TaMoW3 (I4mm)

This crystal was derived from TaNbW3 (I4mm; itself made from W by substitution) by replacing Nb by Mo.

Method
Our DFT code relaxed the cell in r2SCAN, with our DFT code's soft PAW datasets, plane waves to 500 eV, Gaussian smearing of 0.1 eV. A copy was also relaxed with PBEsol (our DFT code).

Computing times, on virtual CPUs of a shared AMD EPYC server
Method | k-points | One run
r2SCAN (our DFT code) | 11×11×11 | 77 s on 1 CPU
PBEsol (our DFT code) | 11×11×11 | 39 s on 1 CPU
rMS-RPBEl (VASP) | 11×11×11 | not given
r2SCAN+rVV10 (VASP) | 11×11×11 | not given
HSE06 (our DFT code) | 9×9×9 | 50 s on 6 CPUs
One run is the wall time to compute the 5-atom cell from scratch, at fixed geometry with those k-points, plus any analysis of its bands, orbitals and charges, which differs between methods.

The plasma energy is the unscreened one, from the bands' slopes on the Fermi surface, which was sampled on a fine grid of its own, and not on the k-mesh. It is not the plasmon's energy, which is shifted by transitions between bands. Among metals that have been measured, Drude fits to optical data mostly come within 10% of such values for simple and noble metals. They are up to about 40% lower for transition metals and their compounds, and lower still for strongly correlated ones. The mean over directions is a root mean square. Spin-orbit coupling can matter with Ta and W: in tests on metals with 5d elements, it lowered the plasma energy by 5% typically and 17% at most. The resistivity is only the part that phonons cause in a perfect, ordered crystal, by the Boltzmann equation with harmonic phonons and no thermal expansion. In tests, half of 74 compounds measured 1.1 to 2 times r2SCAN's value, or 1.2 to 2.1 times PBEsol's, in part from their defects. A quarter measured more, carbides often several times as much, and a few about a third less than was computed. Spin-orbit coupling is left out, and can matter with Ta or W: in tests with Ta, W, Re, Ir and Pt, leaving it out put the resistivity 4 to 36% low. The mean over directions is the inverse of the mean conductivity, and is near a polycrystal's value.

Structure
The crystal is tetragonal, I4mm (No. 107), with a = 3.184 Å, c = 15.992 Å. Its sites are Mo 2a (0, 0, 0.1998); Ta 2a (0, 0, 0.9999); W 2a (0, 0, 0.3968), 2a (0, 0, 0.8000), 2a (0, 0, 0.6036).

Stability
At 0 K, r2SCAN finds no imaginary vibration in a supercell of 320 atoms.

Properties
Formation energy (eV/atom): r2SCAN gives −0.086, PBEsol gives −0.083
Volume per atom (Å³): r2SCAN gives 16.21, PBEsol gives 15.96
Resistivity from phonons at 300 K (mean over directions), in μΩ cm: r2SCAN gives 4.45, PBEsol gives 4.31
Drude plasma energy (mean over directions), in eV: r2SCAN gives 5.97, PBEsol gives 6.29

It has no band gap in r2SCAN. It has none in HSE06 either.